V2PtNiSi2 (R3m)

V2PtNiSi2 was built from V2CoNiSi2 (R3m; itself made from NiSi2 by substitution) by replacing Co by Pt.

Method
The geometry is from PBEsol (VASP, 500 eV cutoff) under symmetry constraints. Single-point runs followed with LDA (GPAW). Values from the machine-learned potential PET-OMat-S and SCAN (VASP) follow a separate relaxation.

Computing times, on virtual CPUs of a shared server
Method | k-points | One run
PBEsol (VASP) | 11×11×11 | not given
LDA (GPAW) | 11×11×11 | 9.4 min on 8 CPUs
SCAN (VASP) | 11×11×11 | not given
PET-OMat-S | n/a | under 1 s on 1 CPU
One run is the wall time to compute the 6-atom cell from scratch, at fixed geometry with those k-points, plus any analysis of its bands, orbitals and charges, which differs between methods.

The density of states is a broadened average over interpolated bands, and can be 20% or more from the value at the Fermi level itself. Bulk V2PtNiSi2 was computed with parallel spins. At its relaxed geometry under PBEsol, one antiparallel start ends about 50 meV per magnetic atom higher, and no other order was tried.

Structure
The crystal is trigonal, R3m (No. 160, hexagonal axes), with a = 3.958 Å, c = 19.385 Å. Its sites are Si 3a (0, 0, 0.1306), 3a (0, 0, 0.6189); V 3a (0, 0, 0.3804), 3a (0, 0, 0.8701); Pt 3a (0, 0, 0.0015); Ni 3a (0, 0, 0.4985).

Properties
Property | PBEsol | PET-OMat-S | SCAN | LDA
Formation energy (eV/atom) | −0.403 | −0.396 | n/a | n/a
Spin moment per atom (μB) | 0.33 | n/a | 0.33 | 0.31
Volume per atom (Å³) | 14.61 | 15.03 | 14.63 | n/a
Bulk modulus (GPa) | n/a | 158 | n/a | n/a
Density of states at E_F (states/eV per atom) | 0.93 | n/a | 0.49 | 1.02

It has no band gap in PBEsol, and the states at the Fermi level are mainly V d.

Stability
At 0 K, PET-OMat-S finds no imaginary vibration in a supercell of 48 atoms.